Relaxed structures: SrCaZrTiO6

In SrCaZrTiO6, every Ca atom was replaced by Fe or Pb. Each began in the structure of SrCaZrTiO6, and the atoms and the lattice relaxed within its symmetry.

SrCaZrTiO6 (F-43m), unstable to distortion according to a learned potential, relaxed in PBE (VASP):
{"group": "F-43m", "cell": {"a": 8.066}, "sites": [["Ca", "4d", 0.25, 0.25, 0.75], ["O", "24f", 0, 0, 0.2572], ["Sr", "4c", 0.25, 0.25, 0.25], ["Ti", "4b", 0, 0, 0.5], ["Zr", "4a", 0, 0, 0]]}

SrPbZrTiO6 (F-43m), unstable to distortion according to a learned potential, relaxed in PBE (VASP):
{"group": "F-43m", "cell": {"a": 8.13}, "sites": [["O", "24f", 0, 0, 0.2572], ["Pb", "4d", 0.25, 0.25, 0.75], ["Sr", "4c", 0.25, 0.25, 0.25], ["Ti", "4b", 0, 0, 0.5], ["Zr", "4a", 0, 0, 0]]}

SrFeZrTiO6 (F-43m), held on the lattice of SrCaZrTiO6, spin-polarized, relaxed in PBE (VASP):
{"group": "F-43m", "cell": {"a": 8.066}, "sites": [["Fe", "4d", 0.25, 0.25, 0.75], ["O", "24f", 0, 0, 0.2574], ["Sr", "4c", 0.25, 0.25, 0.25], ["Ti", "4b", 0, 0, 0.5], ["Zr", "4a", 0, 0, 0]]}
